Crystal record: CsCoTe2O8 (C2/m)

The starting structure is that of RbFeSe2O8 (P321), with Fe replaced by Co, Rb replaced by Cs, and Se replaced by Te.

VASP relaxed the atoms and the lattice in PBE+U, with PBE PAW potentials (O, Co, Te, Cs_sv), a 520 eV cutoff, Gaussian smearing of 0.05 eV, U = 3.32 eV on Co d and 4×3×2 k-points along the computed cell's own vectors. r2SCAN was run once at that geometry, with no U, from the same starting spins. The spins are collinear and spin–orbit coupling is left out, so no moment has an orbital part. An atom's moment is the part within a sphere round it, so the atoms' moments needn't add up to the cell's. In a test, such moments on V to Ni lay typically 0.2 to 0.4 μB from measured ordered moments. In a test, a search of spin orders like the one below ended with antiparallel spins for three in four known antiferromagnets, and with parallel ones for seven in eight ferromagnets.

Computing times, on virtual CPUs of a shared Intel Xeon server
Method | k-points | Work | Runs | Total CPU time
PBE+U (VASP) | 4×3×2 | 1 cell of 24 atoms, relaxed | 35 | 15 h
r2SCAN (VASP) | 4×3×2 | 1 cell of 24 atoms, fixed geometry | 1 | 1.7 h
A total includes any relaxation, mostly from another method's geometry, and further runs for band edges, spin states, other properties or references, whose cells and meshes can differ.

A machine-learned potential finds that the relaxed structure, once disturbed, distorts and gains about 62 meV per atom or more. The PBE+U formation energy is against the pure elements, each relaxed by the same method but with no U on Co. It includes the fitted corrections of Wang et al. (2021) that the Materials Project uses: −0.687 eV for each O and −1.638 eV for each Co. In a test on known compounds, such values lay typically 0.05 eV per atom from measured enthalpies, and over 0.18 in one case of ten. It doesn't show whether the crystal is stable against other compounds.

The crystal is monoclinic (C2/m). Its 24-atom cell in JSON:
{"lattice_angstrom": [[-5.7337, 0.0, 0.0], [0.0, 0.0241, -9.1731], [0.0, -9.6027, 0.0275]], "species": ["O", "O", "O", "O", "O", "O", "O", "O", "O", "O", "O", "O", "O", "O", "O", "O", "Co", "Co", "Te", "Te", "Te", "Te", "Cs", "Cs"], "fractional": [[0.5, 0.8782, 0.8549], [0.0, 0.1218, 0.6451], [0.7269, 0.4018, 0.6253], [0.2731, 0.4018, 0.6253], [0.0, 0.3266, 0.8799], [0.5, 0.6734, 0.6201], [0.7731, 0.5982, 0.8747], [0.2269, 0.5982, 0.8747], [0.0, 0.8782, 0.3549], [0.5, 0.1218, 0.1451], [0.2269, 0.4018, 0.1253], [0.7731, 0.4018, 0.1253], [0.5, 0.3266, 0.3799], [0.0, 0.6734, 0.1201], [0.2731, 0.5982, 0.3747], [0.7269, 0.5982, 0.3747], [0.0, 0.5, 0.0], [0.5, 0.5, 0.5], [0.0, 0.3166, 0.6846], [0.5, 0.6834, 0.8154], [0.5, 0.3166, 0.1846], [0.0, 0.6834, 0.3154], [0.0, 0.0, 0.0], [0.5, 0.0, 0.5]]}

Spin moments in μB, in the same order of atoms:
PBE+U: 0.01 −0.01 −0.06 −0.06 0.09 −0.09 0.06 0.06 −0.01 0.01 0.06 0.06 −0.09 0.09 −0.06 −0.06 3.10 −3.10 −0.02 0.02 0.02 −0.02 0.00 0.00
r2SCAN: −0.01 0.01 0.07 0.07 −0.10 0.10 −0.07 −0.07 0.01 −0.01 −0.07 −0.07 0.10 −0.10 0.07 0.07 −3.06 3.05 0.02 −0.02 −0.02 0.02 0.00 0.00

Net spin moment of the 24-atom cell: PBE+U gives 0.00 μB, r2SCAN gives 0.01 μB
Formation energy: PBE+U gives −1.364 eV/atom
Volume: PBE+U gives 21.04 Å³ per atom

In PBE+U the state given has antiparallel spins that cancel, and a gap at the computed k-points. Its spins started with sizes of 4 μB on Co. The cell was doubled to hold this order. The crystal was first relaxed from a start with parallel spins, and two other patterns of signs were then tried at that geometry. The lower lay 3 meV per atom of Co below the first state, so it was relaxed in its turn and is the one given. The first had parallel spins, with a net moment of 8.00 μB for this cell. So small a difference leaves the true order open. The same was done from low starting moments on Co, which ended 62 meV per atom higher, with no moment on Co. The relaxation kept the symmetry of the atoms and their starting spins. Any distortions of under 0.02 Å were then averaged out. The crystal started in the space group P321 and ended in C2/m. That change may belong to this one state at 0 K, and need not be seen in a sample.